LaInAlSn (Pmmm)

This crystal was derived from LaInGaSn (Pmmm) by replacing Ga by Al.

Method
r2SCAN: meta-GGA DFT (our DFT code), gave the structure
PBEsol: plane-wave DFT (our DFT code), relaxed for itself

Computing times, on virtual CPUs of a shared AMD EPYC server
Method | k-points | One run
r2SCAN (our DFT code) | 9×8×8 | 49 s on 1 CPU
PBEsol (our DFT code) | 9×8×8 | 38 s on 1 CPU
SCAN+rVV10 (VASP) | 9×8×8 | not given
r2SCAN+SOC (our DFT code) | 9×8×8 | 58 s on 2 CPUs
HSE06 (our DFT code) | 7×7×7 | 68 s on 2 CPUs
HISS+SOC (our DFT code) | 7×7×7 | 2.8 min on 8 CPUs
One run is the wall time to compute the 4-atom cell from scratch, at fixed geometry with those k-points, plus any analysis of its bands, orbitals and charges, which differs between methods.

The plasma energy is the unscreened one, from the bands' slopes on the Fermi surface, which was sampled on a fine grid of its own, and not on the k-mesh. It is not the plasmon's energy, which is shifted by transitions between bands. Among metals that have been measured, Drude fits to optical data mostly come within 10% of such values for simple and noble metals. They are up to about 40% lower for transition metals and their compounds, and lower still for strongly correlated ones. The mean over directions is a root mean square. The product ρλ of resistivity and mean free path follows from the Fermi surface alone, which was sampled on a fine grid of its own, and not on the k-mesh. It assumes one mean free path λ for all electrons, and gives neither ρ nor λ by itself. The smaller it is, the less resistivity a thin film's or wire's surfaces add. As a guide to real films it is rough: among metals that have been measured, fits to resistivity against thickness match it for some, and are larger for most, at times tenfold. The mean over directions is a harmonic one.

Properties
Formation energy (eV/atom): r2SCAN gives −0.472, PBEsol gives −0.489
Volume per atom (Å³): r2SCAN gives 25.63, PBEsol gives 24.66
Drude plasma energy (mean over directions), in eV: r2SCAN gives 6.66, PBEsol gives 6.47
Resistivity times mean free path, ρλ (mean over directions), in 10⁻¹⁶ Ω m²: r2SCAN gives 10.9, PBEsol gives 10.7

It has no band gap in r2SCAN. It has none in HSE06 or HISS+SOC either.

Stability
At 0 K, PBEsol finds no imaginary vibration in a supercell of 108 atoms, though the machine-learned potential PET-OMAD-S finds it unstable, with imaginary vibration in a supercell of 32 atoms (down to 57i cm⁻¹).

Structure
Orthorhombic, Pmmm (No. 47), with a = 4.603 Å, b = 4.686 Å, c = 4.753 Å
Al 1d (1/2, 0, 1/2)
In 1g (0, 1/2, 1/2)
Sn 1f (1/2, 1/2, 0)
La 1a (0, 0, 0)